Relaxed structures from a DFT study of Ta on Si's site in Si3N4 (P31c)

They can include metastable forms and reference structures, such as a clean host or a free molecule. Learned potentials proposed many of the starting structures, and made any amorphous part.

A periodic cell (N96Si71Ta, charge +1), relaxed in r2SCAN:
168
Lattice="0 13.4278 0 11.6288 6.7139 0 -3.8763 6.7139 -11.2395" pbc="T T T"
N -2.842 8.907 -11.072
N 1.254 11.316 -11.027
N 5.3 13.39 -11.04
N -2.427 13.492 -10.996
N 1.211 15.563 -11.033
N -2.623 18.008 -11.029
N 5.052 18.068 -11.014
N 1.418 20.121 -11.026
N 5.077 22.271 -11.028
N 2.717 9.339 -9.712
N -1.675 11.114 -9.719
N 2.857 13.12 -9.713
N -1.149 16.047 -9.721
N 2.193 17.827 -9.72
N -1.037 19.842 -9.716
N 6.728 19.826 -9.717
N 6.064 24.531 -9.719
Si 1.325 12.304 -9.602
Si 6.121 12.834 -9.605
Si -1.615 12.861 -9.599
N 0.013 13.428 -9.596
N 7.76 13.398 -9.603
Si 0.32 15.129 -9.606
N 6.605 15.969 -9.552
Si -2.551 18.995 -9.605
Si 5.179 19.047 -9.567
Si 2.239 19.563 -9.602
N 3.866 20.155 -9.585
Si 4.184 21.852 -9.599
Si 8.088 15.078 -9.548
N 0.007 8.945 -8.76
N 7.752 22.37 -8.756
N 3.869 15.663 -8.738
Si -2.302 16.307 -8.452
Si -0.222 7.259 -8.434
Si 1.575 9.603 -8.437
Si -1.33 9.987 -8.434
Si 3.656 13.97 -8.431
Si 2.516 16.702 -8.436
Si 7.536 20.687 -8.431
Si 6.403 23.407 -8.439
Si 5.414 16.305 -8.345
N -2.592 8.807 -8.212
N 1.206 11.288 -8.22
N -2.454 13.437 -8.219
N 5.303 13.448 -8.22
N 1.244 15.541 -8.218
N -2.664 17.992 -8.217
N 5.084 18.005 -8.203
N 1.417 20.154 -8.215
N 5.122 22.253 -8.218
N -1.021 7.009 -6.899
N 2.184 9.022 -6.908
N -1.159 10.801 -6.906
N 6.594 10.8 -6.908
N 2.848 13.722 -6.903
N -1.687 15.733 -6.925
N 2.713 17.521 -6.905
N 6.72 20.436 -6.912
Si 2.242 7.289 -6.791
Si 0.314 11.722 -6.794
Si 8.065 11.717 -6.796
N -0.001 13.423 -6.79
N 7.754 13.42 -6.793
Si -1.631 14 -6.8
Si 6.12 13.989 -6.781
Si 1.318 14.543 -6.799
Si 9.08 14.53 -6.78
N 6.03 15.723 -6.84
Si 4.18 18.442 -6.779
N 3.873 20.14 -6.786
Si 5.192 21.259 -6.795
N 0.006 17.901 -5.951
N 3.874 11.18 -5.941
N 7.746 17.885 -5.937
Si -1.344 16.867 -5.666
Si -0.214 6.156 -5.624
Si 2.524 10.147 -5.632
Si 5.447 10.53 -5.631
Si 3.65 12.865 -5.622
Si 6.395 16.859 -5.594
Si 1.573 17.243 -5.629
Si 9.321 17.23 -5.636
Si 7.524 19.575 -5.639
N 1.423 6.689 -5.402
N 5.087 8.842 -5.411
N 1.246 11.307 -5.412
N 9.002 11.304 -5.412
N 5.297 13.382 -5.403
N 8.955 15.546 -5.407
N 1.214 15.555 -5.413
N 5.11 18.013 -5.401
N 9.169 20.103 -5.424
N -1.166 16.026 -4.154
N -1.022 6.392 -4.088
N 2.716 9.322 -4.106
N 6.063 11.1 -4.095
N 2.841 13.115 -4.09
N 6.595 16.035 -4.074
N 2.181 17.821 -4.094
N 9.96 17.795 -4.119
N 6.704 19.822 -4.118
Si 2.243 6.127 -3.978
N 3.869 6.705 -3.979
Si 4.186 8.404 -3.992
Si 1.31 12.296 -3.987
Si 9.078 12.292 -3.986
Si 6.117 12.833 -3.978
N -0.014 13.414 -3.984
N 7.753 13.407 -3.975
Si 0.307 15.114 -4.004
Si 8.063 15.113 -3.982
Si 5.181 19.01 -3.989
Si 9.991 19.522 -4.017
N 7.723 8.912 -3.179
N 0.008 8.941 -3.137
N 3.876 15.656 -3.14
Si 9.285 9.559 -2.928
Si 7.511 7.22 -2.837
Si -0.215 7.26 -2.819
Si 1.58 9.595 -2.829
Si 6.385 9.961 -2.834
Si 3.648 13.974 -2.817
Si 5.445 16.312 -2.811
Si 2.528 16.687 -2.831
Si 10.283 16.685 -2.828
N 1.426 6.727 -2.586
N 5.108 8.816 -2.601
N 1.215 11.278 -2.606
N 8.979 11.253 -2.594
N 5.289 13.439 -2.593
N 1.232 15.539 -2.611
N 8.997 15.535 -2.604
N 5.093 18.002 -2.602
N 9.122 20.037 -2.633
N 9.935 8.862 -1.476
N 2.756 4.061 -1.289
N 6.723 7.011 -1.292
N 2.207 9.032 -1.3
N 6.588 10.788 -1.301
N 2.834 13.759 -1.271
N 10.6 13.759 -1.282
N 6.053 15.739 -1.277
N 10.473 17.503 -1.29
Si 4.211 5.009 -1.179
N 3.883 6.705 -1.17
Si 9.979 7.145 -1.245
Si 2.264 7.305 -1.177
Si 5.195 7.831 -1.176
Si 0.327 11.688 -1.178
Si 8.027 11.734 -1.211
N 0 13.383 -1.183
N 7.743 13.431 -1.185
Si 6.11 14.01 -1.173
Si 1.282 14.539 -1.197
Si 9.059 14.556 -1.178
N 0.134 4.622 -0.413
N 3.879 11.197 -0.323
N 7.754 17.897 -0.324
Ta 10.344 10.086 -0.057
Si 1.629 3.851 -0.016
Si 7.524 6.153 -0.011
Si 2.539 10.148 -0.015
Si 5.447 10.536 -0.011
Si 3.649 12.883 -0.006
Si 11.445 12.986 -0.002
Si 6.403 16.866 -0.006
Si 9.324 17.242 -0.012

A periodic cell (N96Si71Ta, charge -1, atomic moments summing to 1.3 μB), relaxed in r2SCAN:
168
Lattice="0 13.4278 0 11.6288 6.7139 0 -3.8763 6.7139 -11.2395" pbc="T T T"
Si 7.563 19.674 -11.231
Si 2.53 23.584 -11.234
N -2.788 8.904 -11.054
N 1.26 11.324 -11.015
N 5.302 13.394 -11.04
N -2.431 13.538 -10.969
N 1.211 15.567 -11.023
N -2.616 18.01 -11.028
N 5.067 18.076 -11.012
N 1.426 20.122 -11.02
N 5.073 22.278 -11.024
N 2.727 9.347 -9.701
N -1.649 11.127 -9.71
N 2.858 13.132 -9.708
N -1.146 16.061 -9.716
N 2.176 17.83 -9.703
N -1.024 19.839 -9.712
N 6.727 19.842 -9.703
N 6.063 24.54 -9.713
Si 1.328 12.315 -9.593
Si -1.62 12.871 -9.594
Si 6.124 12.854 -9.606
N 0.014 13.437 -9.584
N 7.766 13.397 -9.605
Si 0.321 15.138 -9.596
Si -2.551 19.008 -9.61
Si 5.186 19.007 -9.613
Si 2.252 19.566 -9.595
N 3.871 20.156 -9.573
Si 4.189 21.843 -9.593
Si 8.045 15.101 -9.545
N 6.622 15.965 -9.387
N 0.021 8.953 -8.756
N 3.862 15.672 -8.706
N 7.75 22.378 -8.749
Si -2.306 16.315 -8.453
Si -0.222 7.268 -8.428
Si 1.583 9.611 -8.431
Si -1.328 9.986 -8.438
Si 3.66 13.982 -8.421
Si 2.517 16.71 -8.42
Si 7.529 20.69 -8.43
Si 6.4 23.416 -8.435
Si 5.417 16.331 -8.318
N -2.559 8.792 -8.22
N 1.213 11.298 -8.209
N -2.457 13.444 -8.207
N 5.294 13.435 -8.205
N 1.237 15.55 -8.204
N -2.666 18 -8.222
N 5.07 18.028 -8.185
N 1.419 20.161 -8.209
N 5.122 22.262 -8.21
N -1.019 7.015 -6.89
N 2.181 9.03 -6.897
N -1.158 10.805 -6.905
N 6.592 10.81 -6.903
N 2.84 13.726 -6.894
N -1.689 15.741 -6.928
N 2.706 17.535 -6.889
N 6.721 20.446 -6.9
Si 2.239 7.295 -6.785
Si 0.311 11.73 -6.787
Si 8.06 11.736 -6.807
N -0.005 13.431 -6.781
N 7.747 13.438 -6.8
Si -1.636 14.008 -6.791
Si 6.109 14.007 -6.774
Si 9.08 14.543 -6.787
Si 1.314 14.553 -6.785
N 5.966 15.729 -6.775
Si 4.177 18.455 -6.775
N 3.869 20.155 -6.769
Si 5.192 21.267 -6.789
N 0.009 17.912 -5.953
N 3.869 11.187 -5.936
N 7.739 17.887 -5.926
Si -1.348 16.884 -5.676
Si -0.216 6.164 -5.614
Si 2.52 10.155 -5.624
Si 5.445 10.54 -5.625
Si 3.647 12.872 -5.616
Si 6.378 16.868 -5.572
Si 1.569 17.249 -5.617
Si 9.319 17.235 -5.635
Si 7.519 19.578 -5.628
N 1.423 6.698 -5.391
N 5.081 8.852 -5.406
N 1.244 11.318 -5.404
N 9.004 11.328 -5.432
N 5.293 13.38 -5.396
N 1.209 15.562 -5.399
N 8.953 15.553 -5.406
N 5.099 18.029 -5.386
N 9.165 20.104 -5.417
N -1.179 16.045 -4.179
N -1.025 6.399 -4.08
N 2.715 9.329 -4.1
N 6.052 11.11 -4.09
N 2.838 13.121 -4.084
N 6.601 16.053 -4.05
N 2.176 17.826 -4.08
N 9.966 17.793 -4.118
N 6.698 19.827 -4.11
Si 2.239 6.133 -3.964
N 3.865 6.712 -3.966
Si 4.186 8.412 -3.983
Si 1.302 12.31 -3.978
Si 9.065 12.297 -3.988
Si 6.116 12.841 -3.972
N -0.025 13.424 -3.974
N 7.747 13.422 -3.986
Si 0.282 15.132 -3.985
Si 8.063 15.122 -3.976
Si 5.18 19.02 -3.976
Si 9.979 19.523 -3.998
N 7.691 8.909 -3.234
N 0.01 8.943 -3.135
N 3.882 15.662 -3.138
Si 9.258 9.565 -2.943
Si 7.523 7.225 -2.832
Si -0.217 7.261 -2.803
Si 1.578 9.599 -2.823
Si 6.389 9.968 -2.828
Si 3.648 13.98 -2.809
Si 5.448 16.32 -2.793
Si 2.529 16.689 -2.815
Si 10.284 16.686 -2.823
N 1.429 6.74 -2.574
N 5.098 8.827 -2.59
N 1.211 11.281 -2.604
N 8.932 11.256 -2.633
N 5.29 13.446 -2.588
N 1.239 15.537 -2.606
N 9.001 15.538 -2.6
N 5.103 18.011 -2.589
N 9.101 19.981 -2.613
N 9.893 8.828 -1.587
N 2.786 4.048 -1.278
N 6.723 7.025 -1.285
N 2.211 9.039 -1.298
N 6.597 10.783 -1.296
N 2.84 13.758 -1.267
N 10.607 13.78 -1.271
N 6.051 15.74 -1.263
N 10.477 17.499 -1.284
Si 4.215 5.013 -1.168
N 3.883 6.71 -1.158
Si 9.986 7.2 -1.247
Si 2.26 7.311 -1.155
Si 5.194 7.839 -1.169
Si 0.326 11.696 -1.172
Si 8.082 11.705 -1.166
N 0.007 13.38 -1.181
N 7.749 13.427 -1.196
Si 6.127 14.002 -1.169
Si 1.28 14.546 -1.177
Si 9.059 14.55 -1.171
N 0.197 4.667 -0.436
N 3.889 11.2 -0.324
N 7.753 17.903 -0.317
Si 1.625 3.867 -0.012
Si 7.534 6.165 -0.007
Ta 10.499 9.959 -0.046
Si 2.547 10.156 -0.014
Si 5.462 10.54 -0.009
Si 3.659 12.886 -0.005
Si 9.324 17.249 -0.005

A periodic cell (N96Si71Ta, charge -3), relaxed in r2SCAN:
168
Lattice="0 13.4278 0 11.6288 6.7139 0 -3.8763 6.7139 -11.2395" pbc="T T T"
Si -2.311 10.533 -11.213
N 5.299 13.22 -11.155
Si 1.606 17.247 -11.234
Si 7.539 19.646 -11.22
Si 5.456 24.04 -11.203
N -2.72 8.842 -11.081
N 1.236 11.307 -11.018
N -2.445 13.507 -10.983
N 1.222 15.557 -11.027
N -2.586 17.978 -11.041
N 5.079 18.158 -11.023
N 1.44 20.113 -11.031
N 5.078 22.313 -11.017
Ta 6.537 16.705 -10.948
N 2.701 9.335 -9.704
N -1.631 11.128 -9.714
N 2.851 13.126 -9.723
N -1.137 16.042 -9.712
N 2.183 17.833 -9.694
N -0.952 19.772 -9.704
N 6.716 19.858 -9.692
N 6.09 24.613 -9.707
Si 1.33 12.31 -9.601
Si -1.62 12.864 -9.603
Si 6.182 13.159 -9.616
N 0.015 13.435 -9.588
N 7.923 13.361 -9.609
N 6.278 14.988 -9.592
Si 0.338 15.133 -9.591
Si 8.002 15.166 -9.561
Si -2.493 18.961 -9.602
Si 5.177 19 -9.557
Si 2.263 19.572 -9.589
N 3.868 20.184 -9.565
Si 4.192 21.863 -9.596
N -0.006 8.944 -8.742
N 3.88 15.673 -8.717
N 7.749 22.391 -8.741
Si 5.565 16.36 -8.636
Si 6.394 23.471 -8.469
Si -0.219 7.25 -8.43
Si 1.561 9.604 -8.433
Si -1.362 9.984 -8.437
Si 3.675 13.981 -8.42
Si -2.298 16.299 -8.436
Si 2.564 16.704 -8.409
Si 7.523 20.708 -8.433
N -2.609 8.823 -8.198
N 1.207 11.292 -8.214
N -2.457 13.453 -8.219
N 1.243 15.558 -8.202
N -2.614 17.976 -8.194
N 4.967 18.064 -8.155
N 1.427 20.17 -8.2
N 5.121 22.285 -8.209
N 5.214 13.274 -8.117
N -1.032 7.004 -6.896
N 2.169 9.04 -6.893
N -1.163 10.808 -6.904
N 6.61 10.792 -6.894
N 2.819 13.726 -6.895
N -1.688 15.725 -6.9
N 6.06 15.763 -6.943
N 2.671 17.536 -6.864
N 6.719 20.46 -6.898
Si 2.234 7.307 -6.773
Si 0.309 11.724 -6.794
Si 8.064 11.731 -6.813
N -0.008 13.423 -6.79
N 7.731 13.425 -6.796
Si -1.637 13.995 -6.797
Si 6.087 14.03 -6.828
Si 9.053 14.534 -6.805
Si 1.308 14.553 -6.793
Si 4.141 18.459 -6.757
Si 5.186 21.28 -6.796
N 3.855 20.178 -6.726
N 3.88 11.19 -5.924
N -0.02 17.899 -5.916
N 7.733 17.892 -5.929
Si 6.362 16.85 -5.663
Si -0.236 6.157 -5.612
Si 2.528 10.162 -5.624
Si 5.459 10.541 -5.63
Si 3.659 12.885 -5.636
Si -1.373 16.861 -5.627
Si 1.545 17.241 -5.604
Si 9.308 17.228 -5.641
Si 7.511 19.577 -5.637
N 1.405 6.693 -5.388
N 5.085 8.856 -5.399
N 1.241 11.31 -5.407
N 8.989 11.318 -5.415
N 5.289 13.435 -5.393
N 8.96 15.545 -5.41
N 1.182 15.555 -5.401
N 5.091 18.018 -5.386
N 9.162 20.093 -5.431
N -1.187 2.604 -4.108
N -1.038 6.4 -4.076
N 2.714 9.324 -4.101
N 6.057 11.116 -4.09
N 2.842 13.113 -4.094
N 6.58 16.044 -4.101
N 2.16 17.819 -4.068
N 9.959 17.789 -4.123
N 6.692 19.834 -4.114
Si 2.231 6.127 -3.965
N 3.861 6.708 -3.956
Si 4.189 8.41 -3.982
Si 1.309 12.3 -3.982
Si 9.056 12.29 -3.981
Si 6.114 12.853 -3.992
N -0.022 13.408 -3.994
N 7.746 13.423 -3.984
Si 0.28 15.114 -3.984
Si 8.055 15.126 -3.991
Si 5.177 19.009 -3.979
Si 9.982 19.518 -4.018
N 7.724 8.926 -3.173
N 0.003 8.939 -3.135
N 3.865 15.657 -3.136
Si 7.518 7.237 -2.835
Si -0.232 7.259 -2.798
Si 1.573 9.592 -2.823
Si 9.302 9.563 -2.805
Si 6.405 9.981 -2.817
Si 3.648 13.968 -2.816
Si 5.438 16.311 -2.823
Si 2.509 16.681 -2.798
Si 10.277 16.69 -2.816
N 9.118 20.043 -2.659
N 1.414 6.731 -2.579
N 5.111 8.828 -2.592
N 1.213 11.274 -2.605
N 8.944 11.268 -2.613
N 5.291 13.44 -2.598
N 1.241 15.506 -2.617
N 8.989 15.545 -2.607
N 5.08 17.998 -2.593
N 9.883 8.859 -1.385
N 2.735 4.057 -1.267
N 6.71 6.995 -1.3
Si 9.971 7.189 -1.253
N 2.217 9.02 -1.305
N 6.61 10.803 -1.286
N 2.85 13.71 -1.283
N 10.599 13.779 -1.264
N 6.028 15.734 -1.282
N 10.477 17.495 -1.286
Si 4.184 4.994 -1.165
N 3.874 6.701 -1.16
Si 2.25 7.293 -1.16
Si 5.195 7.825 -1.173
Si 0.324 11.688 -1.159
Si 8.087 11.746 -1.175
N 0 13.371 -1.205
N 7.747 13.457 -1.204
Si 6.122 14.005 -1.181
Si 1.292 14.512 -1.186
Si 9.059 14.583 -1.156
N 0.121 4.612 -0.386
N 3.91 11.171 -0.34
N 7.716 17.862 -0.338
Si 7.524 6.119 -0.022
Si 2.565 10.132 -0.019
Si 3.681 12.856 -0.011
Si 6.383 16.85 -0.001

A periodic cell (N96Si71Ta, charge -2, atomic moments summing to 0.6 μB), relaxed in r2SCAN:
168
Lattice="0 13.4278 0 11.6288 6.7139 0 -3.8763 6.7139 -11.2395" pbc="T T T"
Si -2.287 10.552 -11.223
Si 1.606 17.247 -11.237
Si 7.539 19.658 -11.216
Si 5.456 24.022 -11.204
N 5.287 13.274 -11.12
N -2.762 8.867 -11.044
N 1.24 11.305 -11.017
N -2.442 13.494 -10.987
N 1.222 15.558 -11.028
Ta 6.498 16.729 -10.964
N -2.58 17.952 -11.043
N 5.066 18.154 -11.029
N 1.438 20.115 -11.027
N 5.082 22.306 -11.017
N 2.707 9.334 -9.706
N -1.646 11.123 -9.708
N 2.848 13.121 -9.716
N -1.133 16.032 -9.71
N 2.19 17.83 -9.698
N -0.96 19.769 -9.702
N 6.713 19.86 -9.692
N 6.08 24.61 -9.705
Si 1.328 12.305 -9.598
Si -1.62 12.866 -9.597
Si 6.178 13.11 -9.613
N 7.924 13.264 -9.609
N 0.014 13.429 -9.587
Si 8.1 14.965 -9.566
Si 0.344 15.127 -9.591
N 6.406 15.059 -9.589
Si -2.46 18.893 -9.595
Si 5.176 19.004 -9.555
Si 2.264 19.568 -9.591
N 3.87 20.18 -9.568
Si 4.195 21.86 -9.594
N -0.001 8.936 -8.751
N 3.9 15.667 -8.744
N 7.75 22.386 -8.74
Si 5.562 16.368 -8.614
Si 6.396 23.464 -8.464
Si -0.211 7.243 -8.427
Si 1.567 9.599 -8.435
Si -1.348 9.979 -8.439
Si 3.674 13.979 -8.424
Si -2.292 16.275 -8.426
Si 2.574 16.7 -8.417
Si 7.521 20.705 -8.426
N -2.612 8.814 -8.223
N 1.203 11.285 -8.215
N -2.457 13.452 -8.214
N 1.261 15.548 -8.207
N -2.596 17.951 -8.176
N 4.976 18.062 -8.153
N 1.43 20.163 -8.2
N 5.124 22.281 -8.209
N 5.233 13.306 -8.137
N -1.032 7.009 -6.898
N 2.17 9.037 -6.895
N -1.164 10.797 -6.905
N 6.607 10.798 -6.897
N 2.831 13.732 -6.894
N -1.68 15.713 -6.891
N 6.067 15.769 -6.942
N 2.68 17.523 -6.868
N 6.719 20.457 -6.894
Si 2.237 7.305 -6.773
Si 0.31 11.718 -6.792
Si 8.069 11.725 -6.809
N -0.002 13.417 -6.786
N 7.738 13.425 -6.808
Si -1.632 13.987 -6.789
Si 6.094 14.034 -6.823
Si 1.313 14.55 -6.79
Si 9.058 14.537 -6.797
Si 4.142 18.456 -6.753
Si 5.186 21.278 -6.792
N 3.857 20.173 -6.73
N 3.878 11.194 -5.926
N -0.018 17.898 -5.92
N 7.736 17.894 -5.931
Si 6.366 16.857 -5.656
Si -0.234 6.156 -5.613
Si 2.529 10.161 -5.625
Si 5.457 10.542 -5.63
Si 3.66 12.887 -5.63
Si -1.368 16.86 -5.625
Si 1.547 17.238 -5.609
Si 9.309 17.234 -5.636
Si 7.513 19.579 -5.63
N 1.406 6.693 -5.391
N 5.085 8.857 -5.4
N 1.242 11.31 -5.405
N 8.99 11.314 -5.411
N 5.293 13.435 -5.397
N 8.957 15.55 -5.413
N 1.186 15.551 -5.396
N 5.093 18.019 -5.384
N 9.165 20.091 -5.421
N -1.184 2.606 -4.102
N -1.038 6.404 -4.079
N 2.715 9.325 -4.102
N 6.058 11.118 -4.091
N 2.841 13.116 -4.089
N 6.581 16.043 -4.101
N 2.164 17.819 -4.073
N 9.96 17.792 -4.118
N 6.696 19.833 -4.107
Si 2.232 6.127 -3.969
N 3.861 6.709 -3.957
Si 4.188 8.41 -3.983
Si 1.31 12.298 -3.978
Si 9.058 12.292 -3.982
Si 6.113 12.855 -3.988
N -0.018 13.41 -3.98
N 7.747 13.424 -3.986
Si 0.283 15.116 -3.978
Si 8.056 15.127 -3.989
Si 5.178 19.012 -3.978
Si 9.985 19.521 -4.009
N 7.725 8.926 -3.171
N 0.005 8.941 -3.129
N 3.865 15.658 -3.134
Si 7.516 7.238 -2.83
Si -0.229 7.26 -2.801
Si 1.577 9.593 -2.824
Si 9.297 9.566 -2.812
Si 6.4 9.979 -2.821
Si 3.644 13.973 -2.81
Si 5.44 16.313 -2.824
Si 2.513 16.685 -2.806
Si 10.279 16.691 -2.814
N 1.413 6.721 -2.579
N 5.11 8.826 -2.594
N 1.213 11.276 -2.599
N 8.947 11.27 -2.611
N 5.286 13.443 -2.594
N 1.233 15.522 -2.599
N 8.992 15.545 -2.607
N 5.081 17.999 -2.593
N 9.122 20.048 -2.646
N 9.871 8.871 -1.372
N 2.739 4.057 -1.269
N 6.711 6.997 -1.295
N 2.224 9.011 -1.311
N 6.605 10.804 -1.292
N 2.842 13.734 -1.265
N 10.597 13.771 -1.266
N 6.032 15.738 -1.283
N 10.475 17.502 -1.282
Si 4.195 4.998 -1.165
N 3.877 6.699 -1.16
Si 9.964 7.194 -1.241
Si 2.252 7.287 -1.165
Si 5.195 7.826 -1.174
Si 0.327 11.686 -1.154
Si 8.072 11.75 -1.187
N -0.004 13.378 -1.18
N 7.744 13.458 -1.204
Si 6.119 14.009 -1.178
Si 1.282 14.527 -1.176
Si 9.058 14.58 -1.16
N 0.115 4.602 -0.346
N 3.909 11.172 -0.338
N 7.726 17.87 -0.333
Si 7.52 6.125 -0.014
Si 2.577 10.113 -0.024
Si 3.681 12.857 -0.011
Si 6.39 16.852 -0.002

A periodic cell (N96Si71Ta, atomic moments summing to 0.7 μB), relaxed in r2SCAN:
168
Lattice="0 13.4278 0 11.6288 6.7139 0 -3.8763 6.7139 -11.2395" pbc="T T T"
Si 2.525 23.582 -11.238
N -2.833 8.903 -11.066
N 1.253 11.318 -11.018
N 5.306 13.382 -11.045
N -2.429 13.524 -10.979
N 1.21 15.564 -11.023
N -2.621 18.004 -11.021
N 5.052 18.118 -10.994
N 1.422 20.122 -11.018
N 5.07 22.275 -11.021
N 2.715 9.347 -9.702
N -1.679 11.119 -9.715
N 2.855 13.122 -9.708
N -1.148 16.052 -9.712
N 2.186 17.83 -9.706
N -1.032 19.841 -9.709
N 6.736 19.838 -9.706
N 6.064 24.534 -9.713
Si 1.324 12.308 -9.595
Si 6.121 12.842 -9.604
Si -1.621 12.866 -9.596
N 0.01 13.43 -9.588
N 7.762 13.399 -9.598
Si 0.319 15.132 -9.596
Si -2.552 19.001 -9.602
Si 5.183 19.049 -9.568
Si 2.244 19.566 -9.592
N 3.863 20.167 -9.562
Si 4.181 21.856 -9.589
Si 8.064 15.094 -9.542
N 6.572 15.921 -9.521
N 0.004 8.95 -8.753
N 3.855 15.664 -8.721
N 7.753 22.378 -8.746
Si -0.225 7.263 -8.426
Si 1.572 9.606 -8.43
Si -1.339 9.99 -8.434
Si 3.652 13.973 -8.423
Si -2.302 16.313 -8.445
Si 5.409 16.305 -8.351
Si 2.511 16.705 -8.423
Si 7.536 20.692 -8.426
Si 6.401 23.412 -8.431
N -2.594 8.81 -8.208
N 1.204 11.292 -8.212
N -2.454 13.442 -8.211
N 5.294 13.438 -8.211
N 1.235 15.546 -8.205
N -2.665 17.998 -8.213
N 5.083 18.011 -8.191
N 1.414 20.158 -8.206
N 5.12 22.26 -8.208
N -1.025 7.014 -6.891
N 2.181 9.024 -6.899
N -1.163 10.804 -6.904
N 6.592 10.805 -6.899
N 2.841 13.722 -6.894
N -1.689 15.738 -6.918
N 2.708 17.528 -6.893
N 6.72 20.442 -6.904
Si 2.239 7.29 -6.783
Si 0.31 11.725 -6.786
Si 8.062 11.725 -6.794
N -0.004 13.426 -6.782
N 7.748 13.427 -6.792
Si -1.633 14.005 -6.792
Si 6.112 13.995 -6.778
Si 1.314 14.547 -6.786
Si 9.074 14.537 -6.779
N 6.012 15.726 -6.827
Si 4.18 18.443 -6.775
N 3.871 20.144 -6.772
Si 5.191 21.263 -6.787
N 3.871 11.182 -5.934
N 0.004 17.905 -5.944
N 7.741 17.886 -5.929
Si -1.349 16.873 -5.657
Si -0.219 6.159 -5.615
Si 2.521 10.15 -5.625
Si 5.445 10.534 -5.622
Si 3.648 12.867 -5.615
Si 6.386 16.859 -5.589
Si 1.569 17.247 -5.618
Si 9.318 17.233 -5.632
Si 7.52 19.576 -5.631
N 1.421 6.692 -5.392
N 5.084 8.846 -5.403
N 1.244 11.311 -5.404
N 9.001 11.316 -5.414
N 5.294 13.384 -5.396
N 1.21 15.559 -5.402
N 8.952 15.55 -5.403
N 5.105 18.016 -5.391
N 9.165 20.104 -5.42
N -1.175 16.035 -4.153
N -1.026 6.395 -4.079
N 2.716 9.324 -4.1
N 6.058 11.104 -4.087
N 2.838 13.116 -4.083
N 6.595 16.04 -4.065
N 2.177 17.823 -4.082
N 9.961 17.796 -4.116
N 6.7 19.824 -4.11
Si 2.24 6.13 -3.967
N 3.867 6.707 -3.97
Si 4.186 8.406 -3.982
Si 1.306 12.301 -3.979
Si 9.07 12.29 -3.977
Si 6.116 12.836 -3.971
N -0.02 13.418 -3.973
N 7.75 13.412 -3.977
Si 0.292 15.123 -3.989
Si 8.061 15.116 -3.977
Si 5.18 19.012 -3.98
Si 9.986 19.524 -4.009
N 7.712 8.909 -3.188
N 0.008 8.944 -3.135
N 3.877 15.658 -3.136
Si 9.28 9.55 -2.903
Si 7.515 7.221 -2.829
Si -0.217 7.263 -2.809
Si 1.579 9.595 -2.824
Si 6.389 9.964 -2.823
Si 3.647 13.976 -2.809
Si 5.445 16.314 -2.802
Si 2.526 16.686 -2.819
Si 10.282 16.686 -2.824
N 1.427 6.736 -2.576
N 5.104 8.819 -2.591
N 1.214 11.277 -2.602
N 8.96 11.25 -2.602
N 5.288 13.441 -2.587
N 1.236 15.534 -2.605
N 8.995 15.54 -2.601
N 5.095 18.003 -2.593
N 9.11 20.003 -2.625
N 9.952 8.824 -1.519
N 2.77 4.048 -1.276
N 6.722 7.015 -1.283
Si 9.987 7.156 -1.256
N 2.21 9.038 -1.295
N 6.594 10.783 -1.29
N 2.838 13.757 -1.264
N 10.601 13.781 -1.274
N 6.05 15.739 -1.269
N 10.474 17.497 -1.284
Si 4.21 5.008 -1.171
N 3.882 6.705 -1.162
Si 2.264 7.31 -1.164
Si 5.194 7.833 -1.167
Si 0.329 11.683 -1.169
Si 8.054 11.719 -1.179
N 0.008 13.37 -1.174
N 7.743 13.431 -1.19
Si 6.117 14.006 -1.168
Si 1.28 14.538 -1.184
Si 9.053 14.557 -1.172
N 0.169 4.665 -0.466
N 3.885 11.198 -0.317
N 7.752 17.898 -0.317
Ta 10.389 10.094 -0.051
Si 1.612 3.859 -0.016
Si 7.53 6.157 -0.006
Si 2.544 10.151 -0.008
Si 5.454 10.537 -0.004
Si 3.655 12.884 0
Si 11.446 12.985 0.001
Si 9.323 17.244 -0.005
